Relaxed structures: Al2InGaO6

In Al2InGaO6, one Ga atom in 4 was replaced by Si or Zn. All runs used one cell of 40 atoms, in which the atoms and the lattice relaxed.

Si substituting for Ga in Al2InGaO6 (R3), 1 in 4, relaxed in PBEsol (VASP):
{"group": "R3", "cell": {"a": 10.045, "c": 13.452}, "sites": [["Al", "3a", 0, 0, 0.1501], ["Al", "3a", 0, 0, 0.3563], ["Al", "9b", 0.0078, 0.5066, 0.3594], ["Al", "9b", 0.1656, 0.3376, 0.4833], ["Ga", "9b", 0.0023, 0.5038, 0.8523], ["In", "3a", 0, 0, 0.614], ["In", "9b", 0.005, 0.4992, 0.6363], ["O", "9b", 0.0014, 0.8493, 0.7552], ["O", "9b", 0.0015, 0.3259, 0.0875], ["O", "9b", 0.0159, 0.6452, 0.253], ["O", "9b", 0.0167, 0.148, 0.2512], ["O", "9b", 0.0201, 0.217, 0.5853], ["O", "9b", 0.1619, 0.6684, 0.755], ["O", "9b", 0.1624, 0.0258, 0.9046], ["O", "9b", 0.1679, 0.67, 0.0906], ["Si", "3a", 0, 0, 0.8384]]}

Zn substituting for Ga in Al2InGaO6 (R3), 1 in 4, spin-polarized, relaxed in PBEsol (VASP):
{"group": "R3", "cell": {"a": 10.092, "c": 13.437}, "sites": [["Al", "3a", 0, 0, 0.1479], ["Al", "3a", 0, 0, 0.3549], ["Al", "9b", 0.0007, 0.5011, 0.148], ["Al", "9b", 0.1671, 0.3351, 0.6883], ["Ga", "9b", 0.166, 0.3339, 0.1845], ["In", "3a", 0, 0, 0.6432], ["In", "9b", 0.1667, 0.8327, 0.9702], ["O", "9b", 0.0023, 0.3307, 0.0875], ["O", "9b", 0.0025, 0.8329, 0.7514], ["O", "9b", 0.0032, 0.8314, 0.0863], ["O", "9b", 0.0163, 0.6495, 0.2481], ["O", "9b", 0.0168, 0.1485, 0.249], ["O", "9b", 0.0181, 0.199, 0.5826], ["O", "9b", 0.1689, 0.1625, 0.42], ["O", "9b", 0.1778, 0.4744, 0.5837], ["Zn", "3a", 0, 0, 0.8554]]}
